Relaxed structures: TiPt3

The amount of Sc in TiPt3 was varied, by putting it in place of one Pt atom in cells of 36, 16 and 8 atoms. In each cell the atoms and the lattice relaxed.

TiPt3 (Pm-3m), relaxed in r2SCAN+rVV10 (VASP):
{"group": "Pm-3m", "cell": {"a": 3.916}, "sites": [["Pt", "3c", 0, 0.5, 0.5], ["Ti", "1a", 0, 0, 0]]}

Sc substituting for Pt in TiPt3 (Pm-3m), 3.7% Sc, relaxed in r2SCAN (our DFT code):
36
Lattice="3.9077 -0.0018 7.8873 -7.8213 3.9455 0.002 0.0004 -7.8883 3.9453" pbc="T T T"
Pt 0.007 -1.974 1.973
Pt -5.838 0.003 1.969
Pt -1.892 -0.02 1.972
Pt -3.861 1.957 1.967
Ti 0.008 -3.846 3.838
Pt -1.904 -5.914 3.928
Pt -5.905 -1.973 3.936
Ti -3.912 0 3.946
Pt -5.825 1.972 3.939
Ti -3.918 -3.959 3.978
Pt -1.998 -1.971 3.952
Ti -0.01 -0.099 4.052
Sc -0.001 -5.917 5.917
Pt -5.9 -3.965 5.919
Pt -1.922 -3.922 5.917
Pt 1.891 -3.925 5.917
Pt -3.962 -1.957 5.924
Pt -0.009 -1.971 5.917
Pt -1.985 -0.003 5.922
Pt 1.956 -0.001 5.912
Pt -3.909 1.973 5.927
Ti -3.904 3.854 7.79
Pt -1.917 -5.915 7.9
Pt 1.903 -5.919 7.906
Ti -3.905 -3.929 7.858
Pt -1.981 -1.961 7.889
Pt 1.953 -1.973 7.888
Ti -3.937 -0.021 7.889
Ti 0.022 0.02 7.89
Pt -1.934 1.959 7.89
Ti -0.011 -3.855 7.989
Pt -0.012 -5.922 9.847
Pt -1.957 -3.945 9.862
Pt 1.95 -3.946 9.864
Pt -3.902 -1.968 9.877
Pt -0.006 -1.975 9.851

Sc substituting for Pt in TiPt3 (Pm-3m), 3.7% Sc, relaxed in PBEsol (our DFT code):
36
Lattice="3.8921 -0.0012 7.8363 -7.788 3.9188 0.0013 0.0005 -7.8354 3.9191" pbc="T T T"
Pt 0.006 -1.954 1.957
Pt -5.817 0.003 1.956
Pt -1.898 -0.018 1.958
Pt -3.851 1.945 1.956
Ti 0.006 -3.831 3.825
Pt -1.908 -5.876 3.902
Ti -3.9 -3.929 3.946
Pt -5.872 -1.959 3.91
Pt -1.983 -1.958 3.925
Ti -3.894 0 3.919
Pt -5.806 1.958 3.914
Ti -0.007 -0.087 4.012
Sc 0 -5.877 5.878
Pt -5.865 -3.937 5.881
Pt -1.924 -3.898 5.877
Pt 1.897 -3.9 5.879
Pt -0.007 -1.964 5.881
Pt -3.938 -1.944 5.882
Pt -1.972 -0.002 5.883
Pt 1.946 -0.002 5.875
Pt -3.892 1.961 5.886
Pt -1.916 -5.876 7.848
Ti -3.889 -3.905 7.812
Pt 1.946 -1.96 7.837
Pt -1.971 -1.949 7.838
Ti -3.915 -0.017 7.838
Ti 0.019 0.017 7.837
Pt -1.926 1.948 7.837
Ti -3.888 3.839 7.753
Pt 1.908 -5.878 7.855
Ti -0.009 -3.84 7.922
Pt -0.011 -5.88 9.779
Pt -1.948 -3.918 9.797
Pt 1.945 -3.918 9.799
Pt -3.886 -1.955 9.815
Pt -0.005 -1.961 9.789

Sc substituting for Pt in TiPt3 (Pm-3m), 3.7% Sc, relaxed in HSE06 (our DFT code):
36
Lattice="3.8874 -0.0013 7.8708 -7.7839 3.938 0.0039 -0.001 -7.874 3.9372" pbc="T T T"
Pt 0.004 -1.98 1.972
Pt -5.811 0.001 1.967
Pt -1.88 -0.025 1.969
Pt -3.848 1.953 1.964
Ti 0.011 -3.836 3.82
Pt -1.893 -5.904 3.918
Pt -5.88 -1.971 3.925
Pt -1.989 -1.966 3.945
Ti -3.894 0 3.939
Pt -5.798 1.967 3.932
Ti -3.9 -3.956 3.981
Ti -0.015 -0.101 4.053
Sc -0.002 -5.906 5.905
Pt -5.879 -3.965 5.907
Pt -1.91 -3.909 5.907
Pt 1.876 -3.913 5.904
Pt -3.94 -1.953 5.914
Pt -0.008 -1.958 5.902
Pt -1.977 0 5.91
Pt 1.945 0.001 5.899
Pt -3.892 1.971 5.921
Ti -3.888 -3.917 7.834
Ti -3.887 3.843 7.765
Pt -1.908 -5.902 7.889
Pt 1.888 -5.907 7.892
Pt -1.971 -1.955 7.872
Pt 1.942 -1.969 7.872
Ti -3.924 -0.027 7.871
Ti 0.024 0.026 7.877
Pt -1.93 1.955 7.876
Ti -0.014 -3.844 7.983
Pt -0.014 -5.911 9.829
Pt -1.951 -3.937 9.843
Pt 1.938 -3.94 9.845
Pt -0.008 -1.971 9.827
Pt -3.887 -1.964 9.856

Sc substituting for Pt in TiPt3 (Pm-3m), 3.7% Sc, relaxed in HSE12s (our DFT code):
36
Lattice="3.879 -0.0013 7.858 -7.7675 3.9325 0.0041 -0.0008 -7.8626 3.9307" pbc="T T T"
Pt 0.005 -1.98 1.968
Pt -5.798 0 1.964
Pt -1.871 -0.025 1.967
Pt -3.838 1.95 1.96
Ti 0.011 -3.828 3.812
Pt -1.885 -5.896 3.912
Pt -5.868 -1.969 3.919
Pt -1.986 -1.964 3.939
Ti -3.886 0 3.932
Pt -5.785 1.965 3.926
Ti -3.892 -3.95 3.973
Ti -0.014 -0.103 4.048
Sc -0.002 -5.897 5.896
Pt -5.868 -3.959 5.898
Pt -1.904 -3.903 5.898
Pt 1.868 -3.906 5.894
Pt -0.008 -1.952 5.893
Pt -3.933 -1.949 5.905
Pt -1.973 0.001 5.901
Pt 1.943 0.002 5.889
Pt -3.885 1.966 5.911
Ti -3.88 -3.911 7.822
Ti -3.879 3.836 7.75
Pt -1.903 -5.893 7.876
Pt 1.881 -5.898 7.879
Pt -1.967 -1.953 7.858
Pt 1.938 -1.967 7.859
Ti -3.916 -0.027 7.858
Ti 0.024 0.026 7.865
Pt -1.925 1.952 7.864
Ti -0.014 -3.836 7.972
Pt -0.014 -5.903 9.816
Pt -1.946 -3.932 9.827
Pt 1.932 -3.935 9.83
Pt -3.879 -1.96 9.837
Pt -0.008 -1.967 9.811

Sc substituting for Pt in TiPt3 (Pm-3m), 8.33% Sc, relaxed in r2SCAN (our DFT code):
{"group": "I4/mmm", "cell": {"a": 7.948, "c": 7.796}, "sites": [["Pt", "2b", 0, 0, 0.5], ["Pt", "4c", 0, 0.5, 0], ["Pt", "16n", 0, 0.2531, 0.2419], ["Sc", "2a", 0, 0, 0], ["Ti", "8h", 0.2365, 0.2365, 0.5]]}

Sc substituting for Pt in TiPt3 (Pm-3m), 8.33% Sc, relaxed in PBEsol (our DFT code):
{"group": "I4/mmm", "cell": {"a": 7.885, "c": 7.774}, "sites": [["Pt", "2b", 0, 0, 0.5], ["Pt", "4c", 0, 0.5, 0], ["Pt", "16n", 0, 0.2529, 0.2433], ["Sc", "2a", 0, 0, 0], ["Ti", "8h", 0.2381, 0.2381, 0.5]]}

Sc substituting for Pt in TiPt3 (Pm-3m), 8.33% Sc, relaxed in HSE06 (our DFT code):
{"group": "I4/mmm", "cell": {"a": 7.94, "c": 7.753}, "sites": [["Pt", "2b", 0, 0, 0.5], ["Pt", "4c", 0, 0.5, 0], ["Pt", "16n", 0, 0.2536, 0.2418], ["Sc", "2a", 0, 0, 0], ["Ti", "8h", 0.2355, 0.2355, 0.5]]}

Sc substituting for Pt in TiPt3 (Pm-3m), 8.33% Sc, relaxed in HSE12s (our DFT code):
{"group": "I4/mmm", "cell": {"a": 7.933, "c": 7.733}, "sites": [["Pt", "2b", 0, 0, 0.5], ["Pt", "4c", 0, 0.5, 0], ["Pt", "16n", 0, 0.2536, 0.2413], ["Sc", "2a", 0, 0, 0], ["Ti", "8h", 0.2352, 0.2352, 0.5]]}

Sc substituting for Pt in TiPt3 (Pm-3m), 16.7% Sc, relaxed in r2SCAN (our DFT code):
{"group": "I4/mmm", "cell": {"a": 5.689, "c": 7.701}, "sites": [["Pt", "2a", 0, 0, 0], ["Pt", "8f", 0.25, 0.25, 0.25], ["Sc", "2b", 0, 0, 0.5], ["Ti", "4c", 0, 0.5, 0]]}

Sc substituting for Pt in TiPt3 (Pm-3m), 16.7% Sc, relaxed in PBEsol (our DFT code):
{"group": "I4/mmm", "cell": {"a": 5.634, "c": 7.698}, "sites": [["Pt", "2a", 0, 0, 0], ["Pt", "8f", 0.25, 0.25, 0.25], ["Sc", "2b", 0, 0, 0.5], ["Ti", "4c", 0, 0.5, 0]]}

Sc substituting for Pt in TiPt3 (Pm-3m), 16.7% Sc, relaxed in LDA (GPAW):
{"group": "I4/mmm", "cell": {"a": 5.582, "c": 7.648}, "sites": [["Pt", "2a", 0, 0, 0], ["Pt", "8f", 0.25, 0.25, 0.25], ["Sc", "2b", 0, 0, 0.5], ["Ti", "4c", 0, 0.5, 0]]}

Sc substituting for Pt in TiPt3 (Pm-3m), 16.7% Sc, relaxed in r2SCAN+rVV10 (VASP):
{"group": "I4/mmm", "cell": {"a": 5.68, "c": 7.693}, "sites": [["Pt", "2a", 0, 0, 0], ["Pt", "8f", 0.25, 0.25, 0.25], ["Sc", "2b", 0, 0, 0.5], ["Ti", "4c", 0, 0.5, 0]]}

Sc substituting for Pt in TiPt3 (Pm-3m), 16.7% Sc, relaxed in HSE06 (our DFT code):
{"group": "I4/mmm", "cell": {"a": 5.702, "c": 7.634}, "sites": [["Pt", "2a", 0, 0, 0], ["Pt", "8f", 0.25, 0.25, 0.25], ["Sc", "2b", 0, 0, 0.5], ["Ti", "4c", 0, 0.5, 0]]}

Sc substituting for Pt in TiPt3 (Pm-3m), 16.7% Sc, relaxed in HSE12s (our DFT code):
{"group": "I4/mmm", "cell": {"a": 5.709, "c": 7.599}, "sites": [["Pt", "2a", 0, 0, 0], ["Pt", "8f", 0.25, 0.25, 0.25], ["Sc", "2b", 0, 0, 0.5], ["Ti", "4c", 0, 0.5, 0]]}
